Cr3Mo5 (Im-3m)

Cr3Mo5 was built from V3Mo5 (Im-3m) by replacing V by Cr.

Method
Structure relaxed by r2SCAN in the program VASP. Also run on that structure: the hybrid HSE06 (VASP). Relaxed separately: PBEsol (VASP) and the machine-learned potential SevenNet-l3i5.

Computing times, on virtual CPUs of a shared Intel Xeon server
Method | k-points | One run
r2SCAN (VASP) | 9×9×9 | 4.3 min on 1 CPU
PBEsol (VASP) | 9×9×9 | 1.9 min on 1 CPU
TM (VASP) | 9×9×9 | 2.4 min on 2 CPUs
r2SCAN+rVV10 (VASP) | 9×9×9 | 2.7 min on 2 CPUs
HSE06 (VASP) | 8×8×8 | 87 min on 16 CPUs
SevenNet-l3i5 | n/a | under 1 s on 1 CPU
One run is the wall time to compute the 8-atom cell from scratch, at fixed geometry with those k-points, plus any analysis of its bands, orbitals and charges, which differs between methods. HSE06 (VASP) takes its exact exchange from every second k-point along each axis.

The properties listed below are for a state with no moment on Cr. HSE06 tends to make a metal's bands too wide and its moments too large, so a GGA is often nearer to measurement. The density of states is a broadened average over interpolated bands, and can be 20% or more from the value at the Fermi level itself.

Properties
Property | r2SCAN | HSE06 | PBEsol | SevenNet-l3i5
Formation energy (eV/atom) | 0.181 | n/a | 0.076 | 0.058
Volume per atom (Å³) | 14.13 | n/a | 13.85 | 14.30
Bulk modulus (GPa) | 272 | n/a | 276 | 230
Density of states at E_F (states/eV per atom) | 0.57 | 0.29 | 0.67 | n/a
Shear modulus (GPa) | 124 | n/a | 119 | 44
Debye temperature from elasticity (K) | 501 | n/a | 491 | 305
Highest phonon at Γ (cm⁻¹) | n/a | n/a | 309 | 239

It has no band gap in r2SCAN, and the states at the Fermi level are mainly Cr d and Mo d. It has none in HSE06 either.

Stability
At 0 K, PBEsol finds no imaginary vibration at the zone centre, though SevenNet-l3i5 finds it unstable, with imaginary vibration in a supercell of 64 atoms (down to 35i cm⁻¹). In r2SCAN it is unstable against its elements.

Structure
The crystal is cubic (Im-3m). Its primitive cell in POSCAR format:
Cr3Mo5
1.0
-3.0458 3.0458 3.0458
3.0458 -3.0458 3.0458
3.0458 3.0458 -3.0458
Cr Mo
3 5
Direct
0 0.5 0.5
0.5 0 0.5
0.5 0.5 0
0 0 0
0.5 0.5 0.5
0.5 0 0
0 0 0.5
0 0.5 0